Relaxed structures: Pt2B

Films of Pt2B with (010) faces were cut to different thicknesses. Each has the bulk's composition, and bare surfaces. The in-plane lattice was held at the bulk's, and all atoms relaxed.

Pt2B (Pnnm), relaxed in r2SCAN+SOC:
{"group": "Pnnm", "cell": {"a": 4.229, "b": 5.641, "c": 3.286}, "sites": [["B", "2a", 0, 0, 0], ["Pt", "4g", 0.2469, 0.8352, 0.5]]}

The (010) surface of Pt2B (Pnnm), 5.6 Å film, relaxed in r2SCAN:
6
Lattice="3.278 0 0 0 4.2562 0 0 0 17.6211" pbc="T T F"
Pt 0 3.164 6.596
B 1.639 2.215 7.461
Pt 0 1.005 8.19
Pt 1.639 3.134 9.431
B 0 0.087 10.16
Pt 1.639 1.036 11.025

The (010) surface of Pt2B (Pnnm), 5.6 Å film, relaxed in PBEsol:
6
Lattice="3.2613 0 0 0 4.2424 0 0 0 17.6211" pbc="T T F"
Pt 0 3.174 6.645
B 1.631 2.178 7.446
Pt 0 1.012 8.224
Pt 1.631 3.133 9.397
B 0 0.056 10.175
Pt 1.631 1.053 10.976

The (010) surface of Pt2B (Pnnm), 5.6 Å film, relaxed in r2SCAN+SOC:
6
Lattice="3.2859 0 0 0 4.2288 0 0 0 17.6211" pbc="T T F"
Pt 0 3.144 6.598
B 1.643 2.197 7.45
Pt 0 1.002 8.195
Pt 1.643 3.116 9.426
B 0 0.083 10.171
Pt 1.643 1.03 11.024

The (010) surface of Pt2B (Pnnm), 8.4 Å film, relaxed in r2SCAN:
9
Lattice="3.278 0 0 0 4.2562 0 0 0 20.4106" pbc="T T F"
Pt 0 3.184 6.597
B 1.639 2.215 7.431
Pt 0 1.048 8.23
Pt 1.639 3.171 9.362
B 0 0 10.205
Pt 1.639 1.086 11.049
Pt 0 3.208 12.181
B 1.639 2.041 12.98
Pt 0 1.072 13.814

The (010) surface of Pt2B (Pnnm), 8.4 Å film, relaxed in PBEsol:
9
Lattice="3.2613 0 0 0 4.2424 0 0 0 20.4106" pbc="T T F"
Pt 0 3.188 6.646
B 1.631 2.191 7.441
Pt 0 1.044 8.261
Pt 1.631 3.158 9.361
B 0 0 10.205
Pt 1.631 1.085 11.05
Pt 0 3.199 12.15
B 1.631 2.051 12.969
Pt 0 1.054 13.765

The (010) surface of Pt2B (Pnnm), 8.4 Å film, relaxed in r2SCAN+SOC:
9
Lattice="3.2859 0 0 0 4.2288 0 0 0 20.4106" pbc="T T F"
Pt 0 3.166 6.589
B 1.643 2.202 7.42
Pt 0 1.039 8.226
Pt 1.643 3.15 9.354
B 0 0 10.205
Pt 1.643 1.079 11.056
Pt 0 3.19 12.185
B 1.643 2.027 12.991
Pt 0 1.063 13.821

The (010) surface of Pt2B (Pnnm), 11.2 Å film, relaxed in r2SCAN:
12
Lattice="3.278 0 0 0 4.2562 0 0 0 23.2001" pbc="T T F"
Pt 0 3.174 6.585
B 1.639 2.205 7.425
Pt 0 1.044 8.234
Pt 1.639 3.166 9.337
B 0 0 10.193
Pt 1.639 1.051 11.088
Pt 0 3.179 12.113
B 1.639 2.128 13.008
Pt 0 1.038 13.864
Pt 1.639 3.173 14.966
B 0 0.077 15.775
Pt 1.639 1.046 16.616

The (010) surface of Pt2B (Pnnm), 11.2 Å film, relaxed in PBEsol:
12
Lattice="3.2613 0 0 0 4.2424 0 0 0 23.2001" pbc="T T F"
Pt 0 3.183 6.66
B 1.631 2.168 7.441
Pt 0 1.046 8.285
Pt 1.631 3.162 9.337
B 0 4.228 10.214
Pt 1.631 1.062 11.085
Pt 0 3.183 12.116
B 1.631 2.107 12.986
Pt 0 1.04 13.863
Pt 1.631 3.167 14.915
B 0 0.047 15.76
Pt 1.631 1.062 16.541

The (010) surface of Pt2B (Pnnm), 11.2 Å film, relaxed in r2SCAN+SOC:
12
Lattice="3.2859 0 0 0 4.2288 0 0 0 23.2001" pbc="T T F"
Pt 0 3.157 6.577
B 1.643 2.188 7.406
Pt 0 1.036 8.223
Pt 1.643 3.147 9.323
B 0 0.001 10.188
Pt 1.643 1.043 11.092
Pt 0 3.157 12.108
B 1.643 2.116 13.012
Pt 0 1.033 13.877
Pt 1.643 3.15 14.977
B 0 0.073 15.794
Pt 1.643 1.043 16.623

The (010) surface of Pt2B (Pnnm), 13.9 Å film, relaxed in r2SCAN:
15
Lattice="3.278 0 0 0 4.2562 0 0 0 25.9897" pbc="T T F"
Pt 0 3.168 6.567
B 1.639 2.204 7.414
Pt 0 1.036 8.213
Pt 1.639 3.166 9.321
B 0 0.01 10.178
Pt 1.639 1.049 11.087
Pt 0 3.179 12.081
B 1.639 2.128 12.995
Pt 0 1.077 13.909
Pt 1.639 3.207 14.902
B 0 4.246 15.812
Pt 1.639 1.09 16.669
Pt 0 3.22 17.777
B 1.639 2.052 18.576
Pt 0 1.088 19.423

The (010) surface of Pt2B (Pnnm), 13.9 Å film, relaxed in PBEsol:
15
Lattice="3.2613 0 0 0 4.2424 0 0 0 25.9897" pbc="T T F"
Pt 0 3.177 6.655
B 1.631 2.168 7.443
Pt 0 1.037 8.277
Pt 1.631 3.159 9.336
B 0 4.241 10.211
Pt 1.631 1.059 11.101
Pt 0 3.182 12.096
B 1.631 2.121 12.995
Pt 0 1.061 13.894
Pt 1.631 3.183 14.889
B 0 0.001 15.778
Pt 1.631 1.083 16.654
Pt 0 3.205 17.712
B 1.631 2.074 18.546
Pt 0 1.066 19.335

The (010) surface of Pt2B (Pnnm), 13.9 Å film, relaxed in r2SCAN+SOC:
15
Lattice="3.2859 0 0 0 4.2288 0 0 0 25.9897" pbc="T T F"
Pt 0 3.15 6.555
B 1.643 2.188 7.395
Pt 0 1.027 8.201
Pt 1.643 3.143 9.308
B 0 0.01 10.169
Pt 1.643 1.041 11.086
Pt 0 3.158 12.074
B 1.643 2.114 12.995
Pt 0 1.071 13.916
Pt 1.643 3.188 14.904
B 0 4.219 15.821
Pt 1.643 1.086 16.681
Pt 0 3.202 17.788
B 1.643 2.041 18.594
Pt 0 1.079 19.435
